Relaxed structures: MgCd4O5

Films of MgCd4O5 with (110) faces were cut to different thicknesses. Each has the bulk's composition, and bare surfaces. Indices refer to the conventional cell of the ordered crystal (I4/mmm). On the cubic axes of the simpler crystal in which Mg and Cd aren't told apart, (110) is of the type {100}. The in-plane lattice was held at the bulk's, and all atoms relaxed.

MgCd4O5 (I4/mmm), relaxed in PBEsol:
{"group": "I4/mmm", "cell": {"a": 3.272, "c": 23.066}, "sites": [["Cd", "4e", 0, 0, 0.1977], ["Cd", "4e", 0, 0, 0.4027], ["Mg", "2a", 0, 0, 0], ["O", "2b", 0, 0, 0.5], ["O", "4e", 0, 0, 0.0927], ["O", "4e", 0, 0, 0.3008]]}

MgCd4O5 (I4/mmm), relaxed in r2SCAN:
{"group": "I4/mmm", "cell": {"a": 3.281, "c": 23.116}, "sites": [["Cd", "4e", 0, 0, 0.1977], ["Cd", "4e", 0, 0, 0.4029], ["Mg", "2a", 0, 0, 0], ["O", "2b", 0, 0, 0.5], ["O", "4e", 0, 0, 0.0924], ["O", "4e", 0, 0, 0.3008]]}

MgCd4O5 (I4/mmm), relaxed in r2SCAN+D4:
{"group": "I4/mmm", "cell": {"a": 3.272, "c": 23.047}, "sites": [["Cd", "4e", 0, 0, 0.1977], ["Cd", "4e", 0, 0, 0.4029], ["Mg", "2a", 0, 0, 0], ["O", "2b", 0, 0, 0.5], ["O", "4e", 0, 0, 0.0924], ["O", "4e", 0, 0, 0.3008]]}

The (110) surface of MgCd4O5 (I4/mmm), 4.6 Å film, relaxed in HSE06:
20
Lattice="11.7896 -0.0002 0 -0.9121 4.547 0 0 0 15.3137" pbc="T T F"
Cd 2.205 0.442 6.479
O 4.507 0.904 6.482
Cd 6.855 1.375 6.5
O 9.227 1.851 6.456
O 1.651 2.696 6.456
Cd 4.022 3.172 6.5
O 6.371 3.643 6.482
Cd 8.673 4.105 6.479
O 0 0 6.622
Mg -0.456 2.274 6.678
Mg 0 0 8.636
O -0.456 2.274 8.692
Cd 4.478 0.898 8.814
O 6.827 1.369 8.832
Cd 9.129 1.831 8.835
Cd 1.749 2.716 8.835
O 4.051 3.177 8.832
Cd 6.399 3.649 8.814
O 2.107 0.423 8.857
O 8.771 4.124 8.857

The (110) surface of MgCd4O5 (I4/mmm), 4.6 Å film, relaxed in PBEsol:
20
Lattice="11.7624 -0.0003 0 -0.91 4.5367 0 0 0 15.3137" pbc="T T F"
Cd 2.213 0.444 6.492
O 4.502 0.903 6.478
Cd 6.836 1.371 6.506
O 9.197 1.845 6.454
O 1.656 2.692 6.454
Cd 4.016 3.165 6.506
O 6.351 3.633 6.478
Cd 8.639 4.093 6.492
O 0 0 6.62
Mg -0.455 2.268 6.665
Mg 0 0 8.649
O -0.455 2.268 8.694
Cd 4.471 0.897 8.808
O 6.806 1.365 8.836
Cd 9.094 1.824 8.822
Cd 1.758 2.712 8.822
O 4.047 3.171 8.836
Cd 6.381 3.64 8.808
O 2.111 0.423 8.86
O 8.742 4.113 8.86

The (110) surface of MgCd4O5 (I4/mmm), 4.6 Å film, relaxed in r2SCAN:
20
Lattice="11.7881 -0.0017 0 -0.9125 4.5494 0 0 0 15.3137" pbc="T T F"
Cd 2.213 0.444 6.478
O 4.51 0.905 6.479
Cd 6.853 1.375 6.495
O 9.225 1.85 6.455
O 1.651 2.697 6.455
Cd 4.023 3.173 6.495
O 6.365 3.643 6.479
Cd 8.662 4.104 6.478
O 0 0 6.625
Mg -0.456 2.275 6.669
Mg 0 0 8.645
O -0.456 2.275 8.688
Cd 4.479 0.898 8.818
O 6.821 1.368 8.834
Cd 9.119 1.829 8.836
Cd 1.757 2.719 8.836
O 4.054 3.179 8.834
Cd 6.397 3.649 8.818
O 2.107 0.423 8.858
O 8.768 4.125 8.858

The (110) surface of MgCd4O5 (I4/mmm), 4.6 Å film, relaxed in r2SCAN+D4:
20
Lattice="11.755 -0.0015 0 -0.9099 4.5361 0 0 0 15.3137" pbc="T T F"
Cd 2.208 0.443 6.476
O 4.499 0.902 6.478
Cd 6.833 1.371 6.493
O 9.198 1.845 6.454
O 1.647 2.69 6.454
Cd 4.012 3.164 6.493
O 6.346 3.632 6.478
Cd 8.637 4.092 6.476
O 0 0 6.626
Mg -0.455 2.268 6.668
Mg 0 0 8.646
O -0.455 2.268 8.687
Cd 4.467 0.896 8.82
O 6.801 1.364 8.835
Cd 9.092 1.824 8.837
Cd 1.753 2.711 8.837
O 4.044 3.17 8.835
Cd 6.378 3.639 8.82
O 2.102 0.422 8.86
O 8.743 4.113 8.86

The (110) surface of MgCd4O5 (I4/mmm), 6.9 Å film, relaxed in HSE06:
30
Lattice="11.7896 -0.0002 0 -0.9121 4.547 0 0 0 17.6274" pbc="T T F"
Cd 2.184 0.438 6.473
O 4.508 0.904 6.451
Cd 6.849 1.374 6.466
O 9.248 1.855 6.463
O 1.63 2.692 6.463
Cd 4.029 3.173 6.466
O 6.369 3.643 6.451
Cd 8.693 4.109 6.473
O 0 0 6.75
Mg -0.456 2.274 6.776
Mg 0 0 8.814
O 2.165 0.434 8.814
Cd 4.492 0.901 8.814
O 6.806 1.365 8.814
Cd 9.081 1.822 8.814
O -0.456 2.274 8.814
Cd 1.796 2.725 8.814
O 4.071 3.182 8.814
Cd 6.386 3.646 8.814
O 8.713 4.113 8.814
O 0 0 10.877
Mg -0.456 2.274 10.851
Cd 2.184 0.438 11.154
O 4.508 0.904 11.177
Cd 6.849 1.374 11.161
O 9.248 1.855 11.164
O 1.63 2.692 11.164
Cd 4.029 3.173 11.161
O 6.369 3.643 11.177
Cd 8.693 4.109 11.154

The (110) surface of MgCd4O5 (I4/mmm), 6.9 Å film, relaxed in PBEsol:
30
Lattice="11.7624 -0.0003 0 -0.91 4.5367 0 0 0 17.6274" pbc="T T F"
Cd 2.195 0.44 6.481
O 4.501 0.903 6.459
Cd 6.833 1.371 6.475
O 9.214 1.848 6.464
O 1.639 2.688 6.464
Cd 4.019 3.166 6.475
O 6.352 3.634 6.459
Cd 8.658 4.096 6.481
O 0 0 6.74
Mg -0.455 2.268 6.765
Mg 0 0 8.814
O 2.151 0.431 8.814
Cd 4.482 0.899 8.814
O 6.787 1.361 8.814
Cd 9.052 1.816 8.814
O -0.455 2.268 8.814
Cd 1.8 2.721 8.814
O 4.066 3.175 8.814
Cd 6.371 3.637 8.814
O 8.702 4.105 8.814
O 0 0 10.888
Mg -0.455 2.268 10.862
Cd 2.195 0.44 11.147
Cd 8.658 4.096 11.147
O 4.501 0.903 11.169
Cd 6.833 1.371 11.152
O 9.214 1.848 11.164
O 1.639 2.688 11.164
Cd 4.019 3.166 11.152
O 6.352 3.634 11.169

The (110) surface of MgCd4O5 (I4/mmm), 6.9 Å film, relaxed in r2SCAN:
30
Lattice="11.7881 -0.0017 0 -0.9125 4.5494 0 0 0 17.6274" pbc="T T F"
O 4.51 0.905 6.45
O 6.365 3.643 6.45
Cd 2.193 0.44 6.47
Cd 6.849 1.374 6.463
O 9.245 1.854 6.461
O 1.631 2.693 6.461
Cd 4.027 3.174 6.463
Cd 8.682 4.108 6.47
O 0 0 6.748
Mg -0.456 2.275 6.768
Mg 0 0 8.814
O 2.158 0.433 8.814
Cd 4.491 0.901 8.814
O 6.802 1.364 8.814
Cd 9.074 1.82 8.814
O -0.456 2.275 8.814
Cd 1.801 2.728 8.814
O 4.074 3.183 8.814
Cd 6.384 3.647 8.814
O 8.717 4.115 8.814
O 0 0 10.879
Mg -0.456 2.275 10.859
Cd 2.193 0.44 11.158
O 4.51 0.905 11.178
Cd 6.849 1.374 11.164
O 9.245 1.854 11.166
O 1.631 2.693 11.166
Cd 4.027 3.174 11.164
O 6.365 3.643 11.178
Cd 8.682 4.108 11.158

The (110) surface of MgCd4O5 (I4/mmm), 9.3 Å film, relaxed in HSE06:
40
Lattice="11.7896 -0.0002 0 -0.9121 4.547 0 0 0 19.9411" pbc="T T F"
O 4.494 0.901 6.422
Cd 6.855 1.375 6.446
Cd 4.022 3.172 6.446
O 6.384 3.645 6.422
Cd 2.167 0.435 6.482
O 9.269 1.859 6.476
O 1.609 2.688 6.476
Cd 8.71 4.112 6.482
O 0 0 6.82
Mg -0.456 2.274 6.842
O 2.161 0.434 8.827
Cd 4.498 0.902 8.78
O 6.797 1.363 8.778
Cd 9.087 1.823 8.811
Cd 1.791 2.724 8.811
O 4.08 3.183 8.778
Cd 6.38 3.645 8.78
O 8.716 4.113 8.827
Mg 0 0 8.897
O -0.456 2.274 8.911
O 0 0 11.03
Mg -0.456 2.274 11.044
Cd 2.247 0.451 11.13
O 9.172 1.84 11.114
O 1.705 2.707 11.114
Cd 8.631 4.096 11.13
O 4.536 0.91 11.163
Cd 6.836 1.371 11.161
Cd 4.042 3.176 11.161
O 6.341 3.637 11.163
Mg 0 0 13.099
O -0.456 2.274 13.122
O 2.065 0.414 13.465
Cd 4.478 0.898 13.496
O 6.84 1.372 13.519
Cd 9.166 1.839 13.459
Cd 1.711 2.708 13.459
O 4.038 3.175 13.519
Cd 6.399 3.649 13.496
O 8.813 4.133 13.465

The (110) surface of MgCd4O5 (I4/mmm), 9.3 Å film, relaxed in PBEsol:
40
Lattice="11.7624 -0.0003 0 -0.91 4.5367 0 0 0 19.9411" pbc="T T F"
O 4.488 0.9 6.433
O 6.364 3.636 6.433
Cd 2.179 0.437 6.491
Cd 6.838 1.372 6.458
O 9.232 1.852 6.474
O 1.621 2.685 6.474
Cd 4.014 3.165 6.458
Cd 8.673 4.099 6.491
O 0 0 6.811
Mg -0.455 2.268 6.831
O 2.15 0.431 8.829
Cd 4.486 0.9 8.783
O 6.78 1.36 8.789
Cd 9.057 1.817 8.808
Cd 1.795 2.72 8.808
O 4.073 3.176 8.789
Cd 6.366 3.637 8.783
O 8.703 4.105 8.829
Mg 0 0 8.9
O -0.455 2.268 8.907
O 0 0 11.034
Mg -0.455 2.268 11.041
Cd 2.25 0.451 11.133
O 9.158 1.837 11.112
O 1.695 2.7 11.112
Cd 8.602 4.085 11.133
O 4.528 0.908 11.152
Cd 6.821 1.368 11.158
Cd 4.031 3.168 11.158
O 6.325 3.628 11.152
Mg 0 0 13.11
O -0.455 2.268 13.13
O 2.076 0.416 13.467
Cd 4.469 0.896 13.483
O 6.819 1.368 13.508
Cd 9.128 1.831 13.45
Cd 1.724 2.705 13.45
O 4.033 3.169 13.508
Cd 6.383 3.64 13.483
O 8.777 4.12 13.467

The (110) surface of MgCd4O5 (I4/mmm), 9.3 Å film, relaxed in r2SCAN:
40
Lattice="11.7881 -0.0017 0 -0.9125 4.5494 0 0 0 19.9411" pbc="T T F"
O 4.497 0.902 6.423
Cd 6.855 1.375 6.442
Cd 4.021 3.173 6.442
O 6.378 3.646 6.423
Cd 2.177 0.437 6.478
O 9.264 1.858 6.472
O 1.612 2.69 6.472
Cd 8.699 4.111 6.478
O 0 0 6.816
Mg -0.456 2.275 6.832
O 2.154 0.432 8.826
Cd 4.496 0.902 8.781
O 6.795 1.363 8.78
Cd 9.08 1.821 8.809
Cd 1.796 2.726 8.809
O 4.081 3.185 8.78
Cd 6.38 3.646 8.781
O 8.722 4.116 8.826
Mg 0 0 8.897
O -0.456 2.275 8.907
O 0 0 11.034
Mg -0.456 2.275 11.044
Cd 2.252 0.452 11.132
O 9.178 1.841 11.115
O 1.698 2.707 11.115
Cd 8.624 4.096 11.132
O 4.537 0.91 11.161
Cd 6.836 1.371 11.16
Cd 4.039 3.176 11.16
O 6.338 3.638 11.161
Mg 0 0 13.109
O -0.456 2.275 13.125
O 2.068 0.415 13.469
Cd 4.477 0.898 13.499
O 6.835 1.371 13.518
Cd 9.155 1.836 13.463
Cd 1.721 2.711 13.463
O 4.041 3.177 13.518
Cd 6.398 3.65 13.499
O 8.807 4.133 13.469

The (110) surface of MgCd4O5 (I4/mmm), 9.3 Å film, relaxed in r2SCAN+D4:
40
Lattice="11.755 -0.0015 0 -0.9099 4.5361 0 0 0 19.9411" pbc="T T F"
O 4.486 0.9 6.427
Cd 6.835 1.371 6.446
Cd 4.01 3.164 6.446
O 6.359 3.635 6.427
Cd 2.172 0.436 6.481
O 9.237 1.853 6.474
O 1.608 2.682 6.474
Cd 8.673 4.099 6.481
O 0 0 6.821
Mg -0.455 2.268 6.834
O 2.147 0.431 8.827
Cd 4.483 0.899 8.784
O 6.775 1.359 8.783
Cd 9.054 1.816 8.811
Cd 1.791 2.719 8.811
O 4.07 3.176 8.783
Cd 6.362 3.635 8.784
O 8.699 4.104 8.827
Mg 0 0 8.899
O -0.455 2.268 8.909
O 0 0 11.032
Mg -0.455 2.268 11.042
Cd 2.246 0.45 11.13
O 9.154 1.836 11.114
O 1.692 2.699 11.114
Cd 8.599 4.084 11.13
O 4.525 0.908 11.158
Cd 6.817 1.367 11.157
Cd 4.028 3.167 11.157
O 6.32 3.627 11.158
Mg 0 0 13.107
O -0.455 2.268 13.12
O 2.063 0.414 13.467
Cd 4.465 0.896 13.495
O 6.814 1.367 13.514
Cd 9.128 1.831 13.46
Cd 1.717 2.704 13.46
O 4.031 3.168 13.514
Cd 6.381 3.639 13.495
O 8.782 4.121 13.467
